Orthorhombic TaTeSe3 from first principles

This crystal was built from TaTe4 (P4/mcc) by replacing 75% of the Te by Se in an ordered pattern.

Method
Structure relaxed by r2SCAN in our DFT code. Relaxed separately: PBEsol (our DFT code) and the machine-learned potential MACE-MPA-0.

Computing times, on virtual CPUs of a shared AMD EPYC server
Method | k-points | One run
r2SCAN (our DFT code) | 5×5×5 | 2 min on 1 CPU
r2SCAN (VASP) | 5×5×5 | not given
PBEsol (our DFT code) | 5×5×5 | 76 s on 1 CPU
HLE17 (VASP) | 5×5×5 | not given
HSE06 (VASP) | 3×3×3 | not given
MACE-MPA-0 | n/a | under 1 s on 1 CPU
One run is the wall time to compute the 10-atom cell from scratch, at fixed geometry with those k-points, plus any analysis of its bands, orbitals and charges, which differs between methods.

The density of states is a broadened average over interpolated bands, and can be 20% or more from the value at the Fermi level itself.

Structure
Orthorhombic, Ama2 (No. 40), with a = 6.543 Å, b = 8.568 Å, c = 8.848 Å
Se 4b (1/4, 0.083, 0.220), 4b (1/4, 0.393, 0.281), 4b (1/4, 0.230, 0.903)
Te 4b (1/4, 0.243, 0.599)
Ta 4a (0, 0, 0.997)

Properties
Property | Method and value
Formation energy (eV/atom) | r2SCAN gives −0.487, PBEsol gives −0.479, MACE-MPA-0 gives −0.467
Volume per atom (Å³) | r2SCAN gives 24.80, PBEsol gives 23.72, MACE-MPA-0 gives 24.92
Bulk modulus (GPa) | MACE-MPA-0 gives 31
Density of states within 0.4 eV of E_F (states/eV per atom) | r2SCAN gives 0.30, PBEsol gives 0.31

It has no band gap in r2SCAN, and the states at the Fermi level are mainly Se p and Ta d.

Stability
At 0 K, MACE-MPA-0 finds no imaginary vibration in a supercell of 80 atoms. Its r2SCAN energy of mixing from TaTe4 and TaSe4 in the P4/mcc structure is −3 meV/atom.